Relaxed structures: YScAgIn

One point defect at a time was put into YScAgIn: Sc vacancy; Y-on-In antisite; Ag-on-In antisite. The perfect cell has 32 atoms. Its lattice was held, and the atoms relaxed.

YScAgIn (F-43m), relaxed in PBEsol:
{"group": "F-43m", "cell": {"a": 7.125}, "sites": [["Ag", "4d", 0.25, 0.25, 0.75], ["In", "4c", 0.25, 0.25, 0.25], ["Sc", "4b", 0, 0, 0.5], ["Y", "4a", 0, 0, 0]]}

YScAgIn (F-43m), relaxed in r2SCAN+SOC:
{"group": "F-43m", "cell": {"a": 7.202}, "sites": [["Ag", "4d", 0.25, 0.25, 0.75], ["In", "4c", 0.25, 0.25, 0.25], ["Sc", "4b", 0, 0, 0.5], ["Y", "4a", 0, 0, 0]]}

A neutral Sc vacancy in YScAgIn (F-43m), 32-atom cell, relaxed in r2SCAN:
{"group": "F-43m", "cell": {"a": 14.409}, "sites": [["Ag", "16e", 0.1194, 0.1194, 0.6194], ["Ag", "16e", 0.1264, 0.1264, 0.1264], ["In", "16e", 0.1239, 0.1239, 0.8761], ["In", "16e", 0.127, 0.127, 0.373], ["Sc", "4c", 0.25, 0.25, 0.25], ["Sc", "24f", 0, 0, 0.2495], ["Y", "4a", 0, 0, 0], ["Y", "4b", 0, 0, 0.5], ["Y", "24g", 0.0078, 0.25, 0.75]]}

A neutral Sc vacancy in YScAgIn (F-43m), 32-atom cell, relaxed in PBEsol:
{"group": "F-43m", "cell": {"a": 14.25}, "sites": [["Ag", "16e", 0.1199, 0.1199, 0.6199], ["Ag", "16e", 0.1262, 0.1262, 0.1262], ["In", "16e", 0.1243, 0.1243, 0.8757], ["In", "16e", 0.1268, 0.1268, 0.3732], ["Sc", "4c", 0.25, 0.25, 0.25], ["Sc", "24f", 0, 0, 0.2499], ["Y", "4a", 0, 0, 0], ["Y", "4b", 0, 0, 0.5], ["Y", "24g", 0.0068, 0.25, 0.75]]}

A neutral Sc vacancy in YScAgIn (F-43m), 32-atom cell, relaxed in r2SCAN+SOC:
{"group": "F-43m", "cell": {"a": 14.404}, "sites": [["Ag", "16e", 0.1195, 0.1195, 0.6195], ["Ag", "16e", 0.1263, 0.1263, 0.1263], ["In", "16e", 0.124, 0.124, 0.876], ["In", "16e", 0.1269, 0.1269, 0.3731], ["Sc", "4c", 0.25, 0.25, 0.25], ["Sc", "24f", 0, 0, 0.2496], ["Y", "4a", 0, 0, 0], ["Y", "4b", 0, 0, 0.5], ["Y", "24g", 0.0074, 0.25, 0.75]]}

A neutral Y-on-In antisite in YScAgIn (F-43m), 32-atom cell, relaxed in r2SCAN:
{"group": "F-43m", "cell": {"a": 14.409}, "sites": [["Ag", "4c", 0.25, 0.25, 0.25], ["Ag", "4d", 0.25, 0.25, 0.75], ["Ag", "24f", 0, 0, 0.2374], ["In", "4b", 0, 0, 0.5], ["In", "24g", 0.0011, 0.25, 0.25], ["Sc", "16e", 0.1256, 0.1256, 0.3744], ["Sc", "16e", 0.1313, 0.1313, 0.8687], ["Y", "4a", 0, 0, 0], ["Y", "16e", 0.1219, 0.1219, 0.6219], ["Y", "16e", 0.1238, 0.1238, 0.1238]]}

A neutral Y-on-In antisite in YScAgIn (F-43m), 32-atom cell, relaxed in PBEsol:
{"group": "F-43m", "cell": {"a": 14.25}, "sites": [["Ag", "4c", 0.25, 0.25, 0.25], ["Ag", "4d", 0.25, 0.25, 0.75], ["Ag", "24f", 0, 0, 0.2415], ["In", "4b", 0, 0, 0.5], ["In", "24g", 0.0011, 0.25, 0.25], ["Sc", "16e", 0.1257, 0.1257, 0.3743], ["Sc", "16e", 0.13, 0.13, 0.87], ["Y", "4a", 0, 0, 0], ["Y", "16e", 0.1228, 0.1228, 0.6228], ["Y", "16e", 0.1234, 0.1234, 0.1234]]}

A neutral Y-on-In antisite in YScAgIn (F-43m), 32-atom cell, relaxed in r2SCAN+SOC:
{"group": "F-43m", "cell": {"a": 14.404}, "sites": [["Ag", "4c", 0.25, 0.25, 0.25], ["Ag", "4d", 0.25, 0.25, 0.75], ["Ag", "24f", 0, 0, 0.2366], ["In", "4b", 0, 0, 0.5], ["In", "24g", 0.0008, 0.25, 0.25], ["Sc", "16e", 0.1253, 0.1253, 0.3747], ["Sc", "16e", 0.131, 0.131, 0.869], ["Y", "4a", 0, 0, 0], ["Y", "16e", 0.1219, 0.1219, 0.6219], ["Y", "16e", 0.1244, 0.1244, 0.1244]]}

A neutral Ag-on-In antisite in YScAgIn (F-43m), 32-atom cell, relaxed in r2SCAN:
{"group": "F-43m", "cell": {"a": 14.409}, "sites": [["Ag", "4a", 0, 0, 0], ["Ag", "4c", 0.25, 0.25, 0.25], ["Ag", "4d", 0.25, 0.25, 0.75], ["Ag", "24f", 0, 0, 0.2499], ["In", "4b", 0, 0, 0.5], ["In", "24g", 0.0007, 0.25, 0.25], ["Sc", "16e", 0.1225, 0.1225, 0.8775], ["Sc", "16e", 0.1254, 0.1254, 0.3746], ["Y", "16e", 0.1219, 0.1219, 0.1219], ["Y", "16e", 0.1254, 0.1254, 0.6254]]}

A neutral Ag-on-In antisite in YScAgIn (F-43m), 32-atom cell, relaxed in PBEsol:
{"group": "F-43m", "cell": {"a": 14.25}, "sites": [["Ag", "4a", 0, 0, 0], ["Ag", "4c", 0.25, 0.25, 0.25], ["Ag", "4d", 0.25, 0.25, 0.75], ["Ag", "24f", 0, 0, 0.2513], ["In", "4b", 0, 0, 0.5], ["In", "24g", 0.0007, 0.25, 0.25], ["Sc", "16e", 0.1224, 0.1224, 0.8776], ["Sc", "16e", 0.1253, 0.1253, 0.3747], ["Y", "16e", 0.122, 0.122, 0.122], ["Y", "16e", 0.1256, 0.1256, 0.6256]]}

A neutral Ag-on-In antisite in YScAgIn (F-43m), 32-atom cell, relaxed in r2SCAN+SOC:
{"group": "F-43m", "cell": {"a": 14.404}, "sites": [["Ag", "4a", 0, 0, 0], ["Ag", "4c", 0.25, 0.25, 0.25], ["Ag", "4d", 0.25, 0.25, 0.75], ["Ag", "24f", 0, 0, 0.25], ["In", "4b", 0, 0, 0.5], ["In", "24g", 0.0007, 0.25, 0.25], ["Sc", "16e", 0.1224, 0.1224, 0.8776], ["Sc", "16e", 0.1252, 0.1252, 0.3748], ["Y", "16e", 0.1219, 0.1219, 0.1219], ["Y", "16e", 0.1255, 0.1255, 0.6255]]}
